Magnetic moments of Ca4RuMnO8 (P4/mmm)

The starting structure is that of Sr4RuMnO8 (P4/mmm), with Sr replaced by Ca.

Method
VASP relaxed the atoms and the lattice in PBE+U, with PBE PAW potentials (O, Ca_pv, Mn_pv, Ru_pv), a 520 eV cutoff, Gaussian smearing of 0.05 eV, U = 3.9 eV on Mn d and 6×6×2 k-points along the computed cell's own vectors. r2SCAN was run once at that geometry, with no U, from the same starting spins. The spins are collinear and spin–orbit coupling is left out, so no moment has an orbital part. An atom's moment is the part within a sphere round it, so the atoms' moments needn't add up to the cell's. In a test, such moments on V to Ni lay typically 0.2 to 0.4 μB from measured ordered moments. In a test, a search of spin orders like the one below ended with antiparallel spins for three in four known antiferromagnets, and with parallel ones for seven in eight ferromagnets.

Computing times, on virtual CPUs of a shared Intel Xeon server
Method | k-points | Work | Runs | Total CPU time
PBE+U (VASP) | 6×6×2 | 1 cell of 14 atoms, relaxed | 7 | 3.4 h
r2SCAN (VASP) | 6×6×2 | 1 cell of 14 atoms, fixed geometry | 1 | 20 min
A total includes any relaxation, mostly from another method's geometry, and further runs for band edges, spin states, other properties or references, whose cells and meshes can differ.

In a metal, r2SCAN tends to overstate moments. The PBE+U formation energy is against the pure elements, each relaxed by the same method but with no U on Mn. It includes the fitted corrections of Wang et al. (2021) that the Materials Project uses: −0.687 eV for each O and −1.668 eV for each Mn. In a test on known compounds, such values lay typically 0.05 eV per atom from measured enthalpies, and over 0.18 in one case of ten. It doesn't show whether the crystal is stable against other compounds.

Results
Property | Method and value
Net spin moment of the 14-atom cell | PBE+U gives 4.50 μB, r2SCAN gives 4.50 μB
Formation energy | PBE+U gives −2.636 eV/atom
Volume | PBE+U gives 12.46 Å³ per atom

In PBE+U the state given has parallel spins, and no gap or one of under 0.1 eV. Its spins started with sizes of 5 μB on Mn and 2 μB on Ru. The crystal was first relaxed from a start with parallel spins, and two other patterns of signs were then tried at that geometry. The first state is the one given. The nearest other had antiparallel spins that cancel, and lay within 1 meV per atom of Mn or Ru of it, above or below. So small a difference leaves the true order open. The relaxation kept the symmetry of the atoms and their starting spins. Any distortions of under 0.02 Å were then averaged out.

Structure
The crystal is tetragonal (P4/mmm). Its 14-atom cell in extended XYZ format, in Å:
14
Lattice="3.799 0 0 0 3.799 0 0 0 12.0859" pbc="T T T"
O 1.9 0 6.043
O 0 1.9 0
O 1.9 0 0
O 0 1.9 6.043
O 1.9 1.9 3.983
O 0 0 10.123
O 0 0 1.963
O 1.9 1.9 8.103
Ca 1.9 1.9 1.669
Ca 0 0 7.955
Ca 0 0 4.131
Ca 1.9 1.9 10.417
Mn 0 0 0
Ru 1.9 1.9 6.043

Spin moments in μB, in the same order of atoms:
PBE+U: 0.13 −0.02 −0.02 0.13 0.01 −0.03 −0.03 0.01 0.01 0.00 0.00 0.01 3.30 0.82
r2SCAN: 0.14 0.04 0.04 0.14 0.00 0.00 0.00 0.00 0.01 0.00 0.00 0.01 3.01 0.91